Sr3VMoO7 (I4mm)

This crystal was built from Sr3TiMoO7 (I4mm; itself made from Sr3Ti2O7 by substitution) by replacing Ti by V.

The geometry is from PBE (VASP, 520 eV cutoff) under symmetry constraints. Values from the machine-learned potential MACE-MPA-0 follow a separate relaxation.

Computing times, on virtual CPUs of a shared server
Method | k-points | One run
PBE (VASP) | 8×8×8 | 3.7 min on 12 CPUs
r2SCAN (VASP) | 8×8×8 | 11 min on 12 CPUs
MACE-MPA-0 | n/a | under 1 s on 1 CPU
One run is the wall time to compute the 12-atom cell from scratch, at fixed geometry with those k-points, plus any analysis of its bands, orbitals and charges, which differs between methods.

A machine-learned potential finds that this structure, once disturbed, distorts and gains at least 7 meV per atom. The density of states is a broadened average over interpolated bands, and can be 20% or more from the value at the Fermi level itself. PBE often misses the gap of magnetic compounds like this one. The spins were started parallel, and another order may lie lower.

data_Sr3VMoO7
_symmetry_space_group_name_H-M 'I4mm'
_symmetry_Int_Tables_number 107
_cell_length_a 3.928
_cell_length_b 3.928
_cell_length_c 20.584
_cell_angle_alpha 90
_cell_angle_beta 90
_cell_angle_gamma 90
loop_
_atom_site_label
_atom_site_fract_x
_atom_site_fract_y
_atom_site_fract_z
O1 0 0.5 0.0955
O2 0 0 0.1932
O3 0 0 0.0013
O4 0 0.5 0.404
O5 0 0 0.8045
V1 0 0 0.0968
Sr1 0 0 0.6823
Sr2 0 0 0.5069
Sr3 0 0 0.3114
Mo1 0 0 0.9046

At 0 K, MACE-MPA-0 finds it unstable, with imaginary vibration in a supercell of 48 atoms (down to 157i cm⁻¹).

Property | PBE | MACE-MPA-0
Formation energy (eV/atom) | −2.632 | n/a
Spin moment per atom (μB) | 0.05 | n/a
Volume per atom (Å³) | 13.23 | 13.73
Bulk modulus (GPa) | n/a | 132
Density of states within 0.4 eV of E_F (states/eV per atom) | 0.33 | n/a

It has no band gap in PBE, and the states at the Fermi level are mainly V d and Mo d. Local-orbital PBE in the program CP2K has no result, as it didn't converge within the allowed steps.